Crystal record: NbMoSi (Ima2)

This crystal was derived from TiMoSi (Ima2; itself made from Ta2Si by substitution) by replacing Ti by Nb.

How was it computed?
We optimised the atoms and lattice with plane-wave r2SCAN in our DFT code, keeping the symmetry. For comparison we relaxed it with PBEsol (our DFT code).

Computing times, on virtual CPUs of a shared AMD EPYC server
Method | k-points | One run
r2SCAN (our DFT code) | 9×9×9 | 82 s on 1 CPU
PBEsol (our DFT code) | 9×9×9 | 54 s on 1 CPU
TM (VASP) | 9×9×9 | not given
TPSS (VASP) | 9×9×9 | not given
HSE06 (our DFT code) | 7×7×7 | 78 s on 4 CPUs
One run is the wall time to compute the 6-atom cell from scratch, at fixed geometry with those k-points, plus any analysis of its bands, orbitals and charges, which differs between methods.

The plasma energy is the unscreened one, from the bands' slopes on the Fermi surface, which was sampled on a fine grid of its own, and not on the k-mesh. It is not the plasmon's energy, which is shifted by transitions between bands. Among metals that have been measured, Drude fits to optical data mostly come within 10% of such values for simple and noble metals. They are up to about 40% lower for transition metals and their compounds, and lower still for strongly correlated ones. The mean over directions is a root mean square. The resistivity is only the part that phonons cause in a perfect, ordered crystal, by the Boltzmann equation with harmonic phonons and no thermal expansion. In tests, half of 74 compounds measured 1.1 to 2 times r2SCAN's value, or 1.2 to 2.1 times PBEsol's, in part from their defects. A quarter measured more, carbides often several times as much, and a few about a third less than was computed. With a mean free path under about 3 nm a real metal's resistivity begins to saturate. That is left out, and may be why PBEsol puts titanium's and vanadium's about 25% high. Vanadium's is 60% high in r2SCAN, which makes its coupling too strong. The mean over directions is the inverse of the mean conductivity, and is near a polycrystal's value.

What does the calculation predict?
Property | Method and value
Formation energy (eV/atom) | r2SCAN gives −0.473, PBEsol gives −0.493
Volume per atom (Å³) | r2SCAN gives 15.34, PBEsol gives 15.09
Resistivity from phonons at 300 K (mean over directions), in μΩ cm | r2SCAN gives 46.3, PBEsol gives 39.0
Drude plasma energy (mean over directions), in eV | r2SCAN gives 4.15, PBEsol gives 4.30

It has no band gap in r2SCAN, and the states at the Fermi level are mainly Mo d and Nb d. It has none in HSE06 either.

What is known of its stability?
At 0 K, r2SCAN finds no imaginary vibration in a supercell of 384 atoms.

Where are the atoms?
The crystal is orthorhombic (Ima2). Its primitive cell in POSCAR format:
NbMoSi
1.0
-2.5232 3.0222 3.0178
2.5232 -3.0222 3.0178
2.5232 3.0222 -3.0178
Si Nb Mo
2 2 2
Direct
0.2562 0.2562 0
0.2562 0.7562 0.5
0.7547 0.6584 0.5963
0.0621 0.1584 0.4037
0.4148 0.8354 0.0793
0.7561 0.3354 0.9207